Relaxed structures: CoFe

Films of CoFe with (110) faces were cut to different thicknesses. Each has the bulk's composition, and bare surfaces. The in-plane lattice was held at the bulk's, and all atoms relaxed.

The (110) surface of CoFe (Pm-3m), 11.9 Å film, spin-polarized, relaxed in PBEsol (VASP):
12
Lattice="2.7994 0 0 0 3.9589 0 0 0 22.8969" pbc="T T F"
Fe 0 1.979 6.471
Co 1.4 0 6.616
Fe 0 0 8.473
Co 1.4 1.979 8.472
Co 1.4 0 10.463
Fe 0 1.979 10.457
Fe 0 0 12.44
Co 1.4 1.979 12.433
Co 1.4 0 14.425
Fe 0 1.979 14.423
Co 1.4 1.979 16.281
Fe 0 0 16.426
